Relaxed structures: La3CuSiS7

In La3CuSiS7, one Si atom in 4 was replaced by Ga, In or Bi. All runs used one cell of 48 atoms, in which the atoms and the lattice relaxed.

La3CuSiS7 (P63), relaxed in SG4 (VASP):
{"group": "P6_3", "cell": {"a": 10.19, "c": 5.736}, "sites": [["Cu", "2a", 0, 0, 0.4789], ["La", "6c", 0.1256, 0.7682, 0.0002], ["S", "2b", "1/3", "2/3", 0.2183], ["S", "6c", 0.0868, 0.8375, 0.4894], ["S", "6c", 0.1121, 0.5246, 0.7244], ["Si", "2b", "1/3", "2/3", 0.5848]]}

La3CuSiS7 (P63), relaxed in r2SCAN+D3(BJ)-ATM (our DFT code):
{"group": "P6_3", "cell": {"a": 10.311, "c": 5.822}, "sites": [["Cu", "2a", 0, 0, 0.4779], ["La", "6c", 0.1243, 0.767, 0.0005], ["S", "2b", "1/3", "2/3", 0.2252], ["S", "6c", 0.0852, 0.8378, 0.4873], ["S", "6c", 0.115, 0.5262, 0.7239], ["Si", "2b", "1/3", "2/3", 0.5857]]}

La3CuSiS7 (P63), relaxed in PBE0-1/3 (our DFT code):
{"group": "P6_3", "cell": {"a": 10.342, "c": 5.808}, "sites": [["Cu", "2a", 0, 0, 0.0229], ["La", "6c", 0.1221, 0.3566, 0.0008], ["S", "2b", "1/3", "2/3", 0.7749], ["S", "6c", 0.0842, 0.2491, 0.5127], ["S", "6c", 0.1172, 0.5914, 0.2744], ["Si", "2b", "1/3", "2/3", 0.4143]]}

Ga substituting for Si in La3CuSiS7 (P63), 1 in 4, relaxed in r2SCAN (our DFT code):
{"group": "P3", "cell": {"a": 10.333, "c": 11.775}, "sites": [["Cu", "1a", 0, 0, 0.2377], ["Cu", "1a", 0, 0, 0.4904], ["Cu", "1a", 0, 0, 0.7392], ["Cu", "1a", 0, 0, 0.9882], ["Ga", "1b", "1/3", "2/3", 0.2902], ["La", "3d", 0.1279, 0.7667, 0], ["La", "3d", 0.1284, 0.7657, 0.4977], ["La", "3d", 0.3581, 0.1253, 0.7506], ["La", "3d", 0.3604, 0.1252, 0.2528], ["S", "1b", "1/3", "2/3", 0.1019], ["S", "1b", "1/3", "2/3", 0.6122], ["S", "1c", "2/3", "1/3", 0.3656], ["S", "1c", "2/3", "1/3", 0.8645], ["S", "3d", 0.0857, 0.8391, 0.2433], ["S", "3d", 0.0857, 0.8389, 0.7429], ["S", "3d", 0.1022, 0.5176, 0.367], ["S", "3d", 0.1146, 0.5263, 0.8583], ["S", "3d", 0.2458, 0.087, 0.4946], ["S", "3d", 0.2468, 0.0857, 0.9932], ["S", "3d", 0.5259, 0.4098, 0.6139], ["S", "3d", 0.5261, 0.4105, 0.1123], ["Si", "1b", "1/3", "2/3", 0.7909], ["Si", "1c", "2/3", "1/3", 0.0432], ["Si", "1c", "2/3", "1/3", 0.5444]]}

Ga substituting for Si in La3CuSiS7 (P63), 1 in 4, relaxed in PBEsol (our DFT code):
{"group": "P3", "cell": {"a": 10.192, "c": 11.581}, "sites": [["Cu", "1a", 0, 0, 0.2392], ["Cu", "1a", 0, 0, 0.4915], ["Cu", "1a", 0, 0, 0.7404], ["Cu", "1a", 0, 0, 0.9896], ["Ga", "1b", "1/3", "2/3", 0.29], ["La", "3d", 0.1291, 0.768, 0.9999], ["La", "3d", 0.1296, 0.7671, 0.4978], ["La", "3d", 0.3583, 0.1266, 0.7505], ["La", "3d", 0.3602, 0.1272, 0.2523], ["S", "1b", "1/3", "2/3", 0.0986], ["S", "1b", "1/3", "2/3", 0.6081], ["S", "1c", "2/3", "1/3", 0.3611], ["S", "1c", "2/3", "1/3", 0.8601], ["S", "3d", 0.0873, 0.8385, 0.7443], ["S", "3d", 0.0877, 0.8391, 0.2447], ["S", "3d", 0.0984, 0.5159, 0.3671], ["S", "3d", 0.111, 0.5245, 0.8583], ["S", "3d", 0.2479, 0.0886, 0.496], ["S", "3d", 0.2487, 0.0876, 0.9948], ["S", "3d", 0.524, 0.4115, 0.6137], ["S", "3d", 0.5245, 0.4126, 0.1121], ["Si", "1b", "1/3", "2/3", 0.7901], ["Si", "1c", "2/3", "1/3", 0.0421], ["Si", "1c", "2/3", "1/3", 0.5431]]}

Ga substituting for Si in La3CuSiS7 (P63), 1 in 4, relaxed in r2SCAN+D3(BJ)-ATM (our DFT code):
{"group": "P3", "cell": {"a": 10.287, "c": 11.716}, "sites": [["Cu", "1a", 0, 0, 0.2378], ["Cu", "1a", 0, 0, 0.4905], ["Cu", "1a", 0, 0, 0.7392], ["Cu", "1a", 0, 0, 0.9883], ["Ga", "1b", "1/3", "2/3", 0.2903], ["La", "3d", 0.1288, 0.7672, 0.0003], ["La", "3d", 0.1294, 0.7664, 0.498], ["La", "3d", 0.3585, 0.1263, 0.7508], ["La", "3d", 0.3608, 0.1265, 0.2528], ["S", "1b", "1/3", "2/3", 0.1015], ["S", "1b", "1/3", "2/3", 0.6115], ["S", "1c", "2/3", "1/3", 0.3648], ["S", "1c", "2/3", "1/3", 0.8636], ["S", "3d", 0.0865, 0.8389, 0.7433], ["S", "3d", 0.0866, 0.8392, 0.2438], ["S", "3d", 0.101, 0.5176, 0.3666], ["S", "3d", 0.1136, 0.5263, 0.8579], ["S", "3d", 0.2467, 0.0878, 0.495], ["S", "3d", 0.2476, 0.0865, 0.9937], ["S", "3d", 0.5259, 0.4108, 0.6135], ["S", "3d", 0.5262, 0.4116, 0.1117], ["Si", "1b", "1/3", "2/3", 0.7908], ["Si", "1c", "2/3", "1/3", 0.0429], ["Si", "1c", "2/3", "1/3", 0.5442]]}

Ga substituting for Si in La3CuSiS7 (P63), 1 in 4, relaxed in HSE06 (our DFT code):
{"group": "P3", "cell": {"a": 10.321, "c": 11.715}, "sites": [["Cu", "1a", 0, 0, 0.2376], ["Cu", "1a", 0, 0, 0.4899], ["Cu", "1a", 0, 0, 0.7388], ["Cu", "1a", 0, 0, 0.988], ["Ga", "1b", "1/3", "2/3", 0.2895], ["La", "3d", 0.1267, 0.7661, 0.9994], ["La", "3d", 0.1271, 0.7649, 0.4977], ["La", "3d", 0.3575, 0.124, 0.7503], ["La", "3d", 0.3599, 0.124, 0.2522], ["S", "1b", "1/3", "2/3", 0.1003], ["S", "1b", "1/3", "2/3", 0.6111], ["S", "1c", "2/3", "1/3", 0.3645], ["S", "1c", "2/3", "1/3", 0.8636], ["S", "3d", 0.0855, 0.8365, 0.7432], ["S", "3d", 0.0856, 0.8368, 0.2439], ["S", "3d", 0.1027, 0.5165, 0.3679], ["S", "3d", 0.1152, 0.5256, 0.8587], ["S", "3d", 0.2478, 0.0868, 0.495], ["S", "3d", 0.249, 0.0856, 0.9936], ["S", "3d", 0.5252, 0.4084, 0.6144], ["S", "3d", 0.5253, 0.409, 0.113], ["Si", "1b", "1/3", "2/3", 0.7905], ["Si", "1c", "2/3", "1/3", 0.0429], ["Si", "1c", "2/3", "1/3", 0.544]]}

In substituting for Si in La3CuSiS7 (P63), 1 in 4, relaxed in r2SCAN (our DFT code):
{"group": "P3", "cell": {"a": 10.336, "c": 11.86}, "sites": [["Cu", "1a", 0, 0, 0.2358], ["Cu", "1a", 0, 0, 0.4898], ["Cu", "1a", 0, 0, 0.7389], ["Cu", "1a", 0, 0, 0.9869], ["In", "1b", "1/3", "2/3", 0.2882], ["La", "3d", 0.128, 0.7681, 0.9971], ["La", "3d", 0.1296, 0.7677, 0.4999], ["La", "3d", 0.359, 0.1263, 0.7512], ["La", "3d", 0.3611, 0.1296, 0.2538], ["S", "1b", "1/3", "2/3", 0.0882], ["S", "1b", "1/3", "2/3", 0.6116], ["S", "1c", "2/3", "1/3", 0.3679], ["S", "1c", "2/3", "1/3", 0.8664], ["S", "3d", 0.0863, 0.8397, 0.7424], ["S", "3d", 0.0871, 0.51, 0.3749], ["S", "3d", 0.089, 0.8412, 0.242], ["S", "3d", 0.114, 0.5268, 0.8552], ["S", "3d", 0.2454, 0.089, 0.4949], ["S", "3d", 0.247, 0.0866, 0.9917], ["S", "3d", 0.5258, 0.4088, 0.6161], ["S", "3d", 0.5273, 0.4122, 0.1126], ["Si", "1b", "1/3", "2/3", 0.7892], ["Si", "1c", "2/3", "1/3", 0.0442], ["Si", "1c", "2/3", "1/3", 0.5458]]}

In substituting for Si in La3CuSiS7 (P63), 1 in 4, relaxed in PBEsol (our DFT code):
{"group": "P3", "cell": {"a": 10.199, "c": 11.649}, "sites": [["Cu", "1a", 0, 0, 0.2381], ["Cu", "1a", 0, 0, 0.4912], ["Cu", "1a", 0, 0, 0.7403], ["Cu", "1a", 0, 0, 0.9889], ["In", "1b", "1/3", "2/3", 0.2884], ["La", "3d", 0.1289, 0.7691, 0.9972], ["La", "3d", 0.1306, 0.7689, 0.4994], ["La", "3d", 0.359, 0.1272, 0.7509], ["La", "3d", 0.3608, 0.1314, 0.2528], ["S", "1b", "1/3", "2/3", 0.0852], ["S", "1b", "1/3", "2/3", 0.6074], ["S", "1c", "2/3", "1/3", 0.3629], ["S", "1c", "2/3", "1/3", 0.8616], ["S", "3d", 0.083, 0.5082, 0.3749], ["S", "3d", 0.0876, 0.8391, 0.7439], ["S", "3d", 0.0908, 0.841, 0.2437], ["S", "3d", 0.1104, 0.5248, 0.8554], ["S", "3d", 0.2475, 0.0903, 0.4965], ["S", "3d", 0.2488, 0.0881, 0.9938], ["S", "3d", 0.5238, 0.4105, 0.6156], ["S", "3d", 0.5258, 0.4144, 0.112], ["Si", "1b", "1/3", "2/3", 0.7885], ["Si", "1c", "2/3", "1/3", 0.0427], ["Si", "1c", "2/3", "1/3", 0.5442]]}

In substituting for Si in La3CuSiS7 (P63), 1 in 4, relaxed in SG4 (VASP):
{"group": "P3", "cell": {"a": 10.17, "c": 11.6}, "sites": [["Cu", "1a", 0, 0, 0.2376], ["Cu", "1a", 0, 0, 0.4907], ["Cu", "1a", 0, 0, 0.74], ["Cu", "1a", 0, 0, 0.9885], ["In", "1b", "1/3", "2/3", 0.2887], ["La", "3d", 0.13, 0.77, 0.9972], ["La", "3d", 0.1319, 0.7699, 0.4994], ["La", "3d", 0.3594, 0.1283, 0.7511], ["La", "3d", 0.3611, 0.1328, 0.2529], ["S", "1b", "1/3", "2/3", 0.0848], ["S", "1b", "1/3", "2/3", 0.6073], ["S", "1c", "2/3", "1/3", 0.3629], ["S", "1c", "2/3", "1/3", 0.8615], ["S", "3d", 0.0819, 0.5083, 0.3747], ["S", "3d", 0.0887, 0.8391, 0.7441], ["S", "3d", 0.0921, 0.8412, 0.2438], ["S", "3d", 0.1099, 0.525, 0.8552], ["S", "3d", 0.2486, 0.0914, 0.4967], ["S", "3d", 0.2499, 0.0892, 0.994], ["S", "3d", 0.5241, 0.4112, 0.6155], ["S", "3d", 0.5261, 0.4153, 0.1118], ["Si", "1b", "1/3", "2/3", 0.7889], ["Si", "1c", "2/3", "1/3", 0.043], ["Si", "1c", "2/3", "1/3", 0.5446]]}

In substituting for Si in La3CuSiS7 (P63), 1 in 4, relaxed in r2SCAN+D3(BJ)-ATM (our DFT code):
{"group": "P3", "cell": {"a": 10.29, "c": 11.798}, "sites": [["Cu", "1a", 0, 0, 0.2361], ["Cu", "1a", 0, 0, 0.4896], ["Cu", "1a", 0, 0, 0.7387], ["Cu", "1a", 0, 0, 0.9873], ["In", "1b", "1/3", "2/3", 0.2884], ["La", "3d", 0.1289, 0.7686, 0.9974], ["La", "3d", 0.1307, 0.7685, 0.5], ["La", "3d", 0.3594, 0.1273, 0.7514], ["La", "3d", 0.3615, 0.131, 0.2537], ["S", "1b", "1/3", "2/3", 0.0879], ["S", "1b", "1/3", "2/3", 0.6109], ["S", "1c", "2/3", "1/3", 0.367], ["S", "1c", "2/3", "1/3", 0.8655], ["S", "3d", 0.0856, 0.5101, 0.3744], ["S", "3d", 0.0871, 0.8397, 0.7429], ["S", "3d", 0.0901, 0.8413, 0.2425], ["S", "3d", 0.1129, 0.5267, 0.855], ["S", "3d", 0.2463, 0.0899, 0.4953], ["S", "3d", 0.2478, 0.0874, 0.9925], ["S", "3d", 0.5257, 0.4099, 0.6157], ["S", "3d", 0.5275, 0.4135, 0.1119], ["Si", "1b", "1/3", "2/3", 0.7892], ["Si", "1c", "2/3", "1/3", 0.0438], ["Si", "1c", "2/3", "1/3", 0.5456]]}

In substituting for Si in La3CuSiS7 (P63), 1 in 4, relaxed in HSE06 (our DFT code):
{"group": "P3", "cell": {"a": 10.325, "c": 11.794}, "sites": [["Cu", "1a", 0, 0, 0.236], ["Cu", "1a", 0, 0, 0.4891], ["Cu", "1a", 0, 0, 0.7383], ["Cu", "1a", 0, 0, 0.9868], ["In", "1b", "1/3", "2/3", 0.2878], ["La", "3d", 0.1268, 0.7675, 0.9966], ["La", "3d", 0.1281, 0.7666, 0.4997], ["La", "3d", 0.3583, 0.1248, 0.751], ["La", "3d", 0.3604, 0.128, 0.253], ["S", "1b", "1/3", "2/3", 0.0872], ["S", "1b", "1/3", "2/3", 0.6106], ["S", "1c", "2/3", "1/3", 0.3666], ["S", "1c", "2/3", "1/3", 0.8654], ["S", "3d", 0.086, 0.8372, 0.7427], ["S", "3d", 0.0882, 0.5089, 0.3758], ["S", "3d", 0.0887, 0.8386, 0.2426], ["S", "3d", 0.1146, 0.526, 0.8557], ["S", "3d", 0.2473, 0.0887, 0.4953], ["S", "3d", 0.2492, 0.0864, 0.9921], ["S", "3d", 0.5251, 0.4075, 0.6164], ["S", "3d", 0.5265, 0.4107, 0.1133], ["Si", "1b", "1/3", "2/3", 0.789], ["Si", "1c", "2/3", "1/3", 0.0439], ["Si", "1c", "2/3", "1/3", 0.5451]]}

Bi substituting for Si in La3CuSiS7 (P63), 1 in 4, spin-polarized, relaxed in r2SCAN (our DFT code):
{"group": "P3", "cell": {"a": 10.348, "c": 11.93}, "sites": [["Bi", "1b", "1/3", "2/3", 0.2868], ["Cu", "1a", 0, 0, 0.2339], ["Cu", "1a", 0, 0, 0.4872], ["Cu", "1a", 0, 0, 0.737], ["Cu", "1a", 0, 0, 0.9854], ["La", "3d", 0.1254, 0.7701, 0.9934], ["La", "3d", 0.1271, 0.7719, 0.506], ["La", "3d", 0.3588, 0.1265, 0.7517], ["La", "3d", 0.3593, 0.133, 0.2534], ["S", "1b", "1/3", "2/3", 0.0755], ["S", "1b", "1/3", "2/3", 0.6124], ["S", "1c", "2/3", "1/3", 0.3691], ["S", "1c", "2/3", "1/3", 0.8684], ["S", "3d", 0.0803, 0.5074, 0.3828], ["S", "3d", 0.0866, 0.8401, 0.7423], ["S", "3d", 0.0928, 0.8423, 0.2394], ["S", "3d", 0.1138, 0.5273, 0.8545], ["S", "3d", 0.2462, 0.0898, 0.4935], ["S", "3d", 0.2473, 0.0869, 0.9898], ["S", "3d", 0.5266, 0.4093, 0.617], ["S", "3d", 0.5288, 0.4142, 0.1134], ["Si", "1b", "1/3", "2/3", 0.7889], ["Si", "1c", "2/3", "1/3", 0.0455], ["Si", "1c", "2/3", "1/3", 0.5464]]}

Bi substituting for Si in La3CuSiS7 (P63), 1 in 4, spin-polarized, relaxed in PBEsol (our DFT code):
{"group": "P3", "cell": {"a": 10.217, "c": 11.697}, "sites": [["Bi", "1b", "1/3", "2/3", 0.286], ["Cu", "1a", 0, 0, 0.2369], ["Cu", "1a", 0, 0, 0.4894], ["Cu", "1a", 0, 0, 0.7389], ["Cu", "1a", 0, 0, 0.988], ["La", "3d", 0.1257, 0.7703, 0.9938], ["La", "3d", 0.1279, 0.7722, 0.5047], ["La", "3d", 0.3587, 0.1273, 0.7511], ["La", "3d", 0.3594, 0.1337, 0.2524], ["S", "1b", "1/3", "2/3", 0.0711], ["S", "1b", "1/3", "2/3", 0.6079], ["S", "1c", "2/3", "1/3", 0.3636], ["S", "1c", "2/3", "1/3", 0.863], ["S", "3d", 0.0759, 0.5046, 0.3831], ["S", "3d", 0.0876, 0.8394, 0.7441], ["S", "3d", 0.0934, 0.8416, 0.2419], ["S", "3d", 0.1103, 0.5252, 0.8545], ["S", "3d", 0.248, 0.0904, 0.4955], ["S", "3d", 0.249, 0.0877, 0.9925], ["S", "3d", 0.5249, 0.411, 0.6161], ["S", "3d", 0.5269, 0.4157, 0.1126], ["Si", "1b", "1/3", "2/3", 0.7883], ["Si", "1c", "2/3", "1/3", 0.0437], ["Si", "1c", "2/3", "1/3", 0.5445]]}

Bi substituting for Si in La3CuSiS7 (P63), 1 in 4, spin-polarized, relaxed in r2SCAN+D3(BJ)-ATM (our DFT code):
{"group": "P3", "cell": {"a": 10.305, "c": 11.857}, "sites": [["Bi", "1b", "1/3", "2/3", 0.2868], ["Cu", "1a", 0, 0, 0.2347], ["Cu", "1a", 0, 0, 0.4877], ["Cu", "1a", 0, 0, 0.7376], ["Cu", "1a", 0, 0, 0.9864], ["La", "3d", 0.1261, 0.7704, 0.9937], ["La", "3d", 0.1281, 0.7725, 0.5057], ["La", "3d", 0.3593, 0.1275, 0.7518], ["La", "3d", 0.3597, 0.1341, 0.2532], ["S", "1b", "1/3", "2/3", 0.0749], ["S", "1b", "1/3", "2/3", 0.6114], ["S", "1c", "2/3", "1/3", 0.368], ["S", "1c", "2/3", "1/3", 0.8673], ["S", "3d", 0.0786, 0.5072, 0.3822], ["S", "3d", 0.0873, 0.8401, 0.7429], ["S", "3d", 0.0936, 0.8423, 0.2402], ["S", "3d", 0.1127, 0.5273, 0.854], ["S", "3d", 0.247, 0.0905, 0.4941], ["S", "3d", 0.2482, 0.0876, 0.9909], ["S", "3d", 0.5266, 0.4103, 0.6165], ["S", "3d", 0.5288, 0.4153, 0.1127], ["Si", "1b", "1/3", "2/3", 0.7888], ["Si", "1c", "2/3", "1/3", 0.045], ["Si", "1c", "2/3", "1/3", 0.546]]}

Bi substituting for Si in La3CuSiS7 (P63), 1 in 4, spin-polarized, relaxed in PBE0-1/3 (our DFT code):
{"group": "P3", "cell": {"a": 10.335, "c": 11.832}, "sites": [["Bi", "1b", "1/3", "2/3", 0.2867], ["Cu", "1a", 0, 0, 0.2342], ["Cu", "1a", 0, 0, 0.4869], ["Cu", "1a", 0, 0, 0.7367], ["Cu", "1a", 0, 0, 0.9854], ["La", "3d", 0.124, 0.769, 0.9929], ["La", "3d", 0.1252, 0.7706, 0.5056], ["La", "3d", 0.3587, 0.1251, 0.751], ["La", "3d", 0.3588, 0.1312, 0.2526], ["S", "1b", "1/3", "2/3", 0.0751], ["S", "1b", "1/3", "2/3", 0.6116], ["S", "1c", "2/3", "1/3", 0.3679], ["S", "1c", "2/3", "1/3", 0.8674], ["S", "3d", 0.0835, 0.5078, 0.3828], ["S", "3d", 0.0863, 0.8373, 0.743], ["S", "3d", 0.0924, 0.8392, 0.2401], ["S", "3d", 0.1148, 0.5268, 0.8549], ["S", "3d", 0.2487, 0.0894, 0.4941], ["S", "3d", 0.2498, 0.0867, 0.9907], ["S", "3d", 0.5262, 0.4079, 0.6171], ["S", "3d", 0.5281, 0.4124, 0.1138], ["Si", "1b", "1/3", "2/3", 0.7888], ["Si", "1c", "2/3", "1/3", 0.0451], ["Si", "1c", "2/3", "1/3", 0.5459]]}

Bi substituting for Si in La3CuSiS7 (P63), 1 in 4, spin-polarized, relaxed in HSE06 (our DFT code):
{"group": "P3", "cell": {"a": 10.341, "c": 11.858}, "sites": [["Bi", "1b", "1/3", "2/3", 0.2866], ["Cu", "1a", 0, 0, 0.2343], ["Cu", "1a", 0, 0, 0.487], ["Cu", "1a", 0, 0, 0.7368], ["Cu", "1a", 0, 0, 0.9853], ["La", "3d", 0.1243, 0.7693, 0.9928], ["La", "3d", 0.1255, 0.7708, 0.5055], ["La", "3d", 0.3585, 0.1253, 0.7511], ["La", "3d", 0.3588, 0.1313, 0.2528], ["S", "1b", "1/3", "2/3", 0.0743], ["S", "1b", "1/3", "2/3", 0.6114], ["S", "1c", "2/3", "1/3", 0.3679], ["S", "1c", "2/3", "1/3", 0.8675], ["S", "3d", 0.0826, 0.5072, 0.3833], ["S", "3d", 0.0864, 0.8377, 0.7429], ["S", "3d", 0.0924, 0.8397, 0.2399], ["S", "3d", 0.1144, 0.5266, 0.8549], ["S", "3d", 0.2483, 0.0895, 0.494], ["S", "3d", 0.2495, 0.0867, 0.9903], ["S", "3d", 0.526, 0.408, 0.6173], ["S", "3d", 0.5279, 0.4125, 0.1142], ["Si", "1b", "1/3", "2/3", 0.7887], ["Si", "1c", "2/3", "1/3", 0.0453], ["Si", "1c", "2/3", "1/3", 0.546]]}
